Relaxed structures: RbCdGeAs2

A uniaxial stress strained RbCdGeAs2 along [100]. Positive strain is tensile. The atoms and the rest of the lattice relaxed, so that the only stress is the imposed one.

RbCdGeAs2 (P-1), relaxed in PBE (VASP):
{"group": "P-1", "cell": {"a": 8.52, "b": 8.706, "c": 8.914, "alpha": 70.64, "beta": 75.36, "gamma": 72.96}, "sites": [["As", "2i", 0.1934, 0.1263, 0.5367], ["As", "2i", 0.2167, 0.5941, 0.6837], ["As", "2i", 0.2318, 0.553, 0.1704], ["As", "2i", 0.2347, 0.1374, 0.0378], ["Cd", "2i", 0.0057, 0.1017, 0.3103], ["Cd", "2i", 0.0379, 0.1831, 0.8284], ["Ge", "2i", 0.0409, 0.4124, 0.4028], ["Ge", "2i", 0.1523, 0.4494, 0.9758], ["Rb", "2i", 0.4392, 0.8006, 0.8124], ["Rb", "2i", 0.4517, 0.7643, 0.3189]]}

RbCdGeAs2 (P-1), -1.2% uniaxial strain along [100], relaxed in PBE (VASP):
{"group": "P-1", "cell": {"a": 8.418, "b": 8.713, "c": 8.923, "alpha": 70.72, "beta": 75.62, "gamma": 73.34}, "sites": [["As", "2i", 0.1942, 0.1278, 0.5374], ["As", "2i", 0.2185, 0.5945, 0.6847], ["As", "2i", 0.2347, 0.1382, 0.0377], ["As", "2i", 0.235, 0.5523, 0.1713], ["Cd", "2i", 0.0058, 0.1022, 0.3108], ["Cd", "2i", 0.0353, 0.1835, 0.8285], ["Ge", "2i", 0.0412, 0.4127, 0.4029], ["Ge", "2i", 0.1535, 0.4496, 0.9762], ["Rb", "2i", 0.4389, 0.8023, 0.8128], ["Rb", "2i", 0.4529, 0.7643, 0.3203]]}

RbCdGeAs2 (P-1), -2.4% uniaxial strain along [100], relaxed in PBE (VASP):
{"group": "P-1", "cell": {"a": 8.316, "b": 8.724, "c": 8.934, "alpha": 70.8, "beta": 75.8, "gamma": 73.67}, "sites": [["As", "2i", 0.1949, 0.1292, 0.5381], ["As", "2i", 0.2206, 0.5947, 0.6856], ["As", "2i", 0.2347, 0.1389, 0.0372], ["As", "2i", 0.2385, 0.5513, 0.1718], ["Cd", "2i", 0.0058, 0.1029, 0.3112], ["Cd", "2i", 0.0324, 0.1842, 0.8285], ["Ge", "2i", 0.0414, 0.4131, 0.4028], ["Ge", "2i", 0.1548, 0.4496, 0.9764], ["Rb", "2i", 0.4383, 0.8044, 0.8132], ["Rb", "2i", 0.4535, 0.7644, 0.3216]]}

RbCdGeAs2 (P-1), -3.6% uniaxial strain along [100], relaxed in PBE (VASP):
{"group": "P-1", "cell": {"a": 8.214, "b": 8.738, "c": 8.948, "alpha": 70.87, "beta": 75.92, "gamma": 73.94}, "sites": [["As", "2i", 0.1955, 0.1306, 0.5387], ["As", "2i", 0.2229, 0.5946, 0.6863], ["As", "2i", 0.2346, 0.1396, 0.0366], ["As", "2i", 0.2422, 0.55, 0.1723], ["Cd", "2i", 0.0057, 0.1037, 0.3116], ["Cd", "2i", 0.0296, 0.1851, 0.8283], ["Ge", "2i", 0.0415, 0.4135, 0.4028], ["Ge", "2i", 0.1562, 0.4496, 0.9765], ["Rb", "2i", 0.4373, 0.8066, 0.8137], ["Rb", "2i", 0.4535, 0.7648, 0.3227]]}

RbCdGeAs2 (P-1), -3.6% uniaxial strain along [100], other dimensions held, relaxed in PBE (VASP):
{"group": "P-1", "cell": {"a": 8.214, "b": 8.679, "c": 8.894, "alpha": 70.85, "beta": 75.87, "gamma": 73.54}, "sites": [["As", "2i", 0.1979, 0.1287, 0.5377], ["As", "2i", 0.2234, 0.5931, 0.6853], ["As", "2i", 0.2358, 0.1362, 0.0371], ["As", "2i", 0.2426, 0.5505, 0.172], ["Cd", "2i", 0.0056, 0.103, 0.3121], ["Cd", "2i", 0.0291, 0.1818, 0.8294], ["Ge", "2i", 0.0421, 0.4134, 0.4025], ["Ge", "2i", 0.1564, 0.4485, 0.9765], ["Rb", "2i", 0.4365, 0.8062, 0.8145], ["Rb", "2i", 0.4532, 0.767, 0.3235]]}
